Computed properties of V3Ag4 (P6/mmm)

This crystal was modelled from V3Pd4 (P6/mmm) by replacing Pd by Ag.

Our DFT code relaxed the cell in r2SCAN, with our DFT code's soft PAW datasets, plane waves to 500 eV, Gaussian smearing of 0.1 eV. A copy was also relaxed with the hybrid HSE06 (our DFT code) and PBEsol (our DFT code).

Computing times, on virtual CPUs of a shared AMD EPYC server
Method | k-points | One run
r2SCAN (our DFT code) | 9×9×7 | 47 s on 1 CPU
PBEsol (our DFT code) | 9×9×7 | 31 s on 1 CPU
OFR2 (VASP) | 9×9×7 | not given
r2SCAN+SOC (our DFT code) | 9×9×7 | 54 s on 2 CPUs
HISS (our DFT code) | 7×7×6 | 34 s on 6 CPUs
HSE06 (our DFT code) | 7×7×6 | 37 s on 6 CPUs
One run is the wall time to compute the 7-atom cell from scratch, at fixed geometry with those k-points, plus any analysis of its bands, orbitals and charges, which differs between methods.

The resistivity is only the part that phonons cause in a perfect, ordered crystal, by the Boltzmann equation with harmonic phonons and no thermal expansion. In tests, half of 74 compounds measured 1.1 to 2 times r2SCAN's value, or 1.2 to 2.1 times PBEsol's, in part from their defects. A quarter measured more, carbides often several times as much, and a few about a third less than was computed. The mean over directions is the inverse of the mean conductivity, and is near a polycrystal's value. HSE06 tends to make a metal's bands too wide and its moments too large, so a GGA is often nearer to measurement. The density of states is a broadened average over interpolated bands, and can be 20% or more from the value at the Fermi level itself. A review of the runs doubts the density of states from r2SCAN (our DFT code) and r2SCAN+SOC (our DFT code), as the average over energy may be far from the value at the Fermi level itself, and can even change the other way.

Property | r2SCAN | HSE06 | PBEsol
Formation energy (eV/atom) | 0.322 | 0.341 | 0.266
Volume per atom (Å³) | 15.47 | 15.49 | 15.07
Resistivity from phonons at 300 K (mean over directions), in μΩ cm | 54.8 | n/a | 42.3
Bulk modulus (GPa) | n/a | n/a | 148
Density of states at E_F (states/eV per atom) | 0.66 | 0.47 | 0.69

It has no band gap in r2SCAN, and the states at the Fermi level are mainly V d. It has none in HISS or HSE06 either.

At 0 K, r2SCAN finds no imaginary vibration in a supercell of 189 atoms, though HSE06 finds it unstable, with imaginary vibration at the zone centre (down to 156i cm⁻¹). In r2SCAN it is unstable against its elements.

Hexagonal, P6/mmm (No. 191), with a = 4.828 Å, c = 5.367 Å
V 3f (0, 1/2, 0)
Ag 2d (1/3, 2/3, 1/2), 2e (0, 0, 0.258)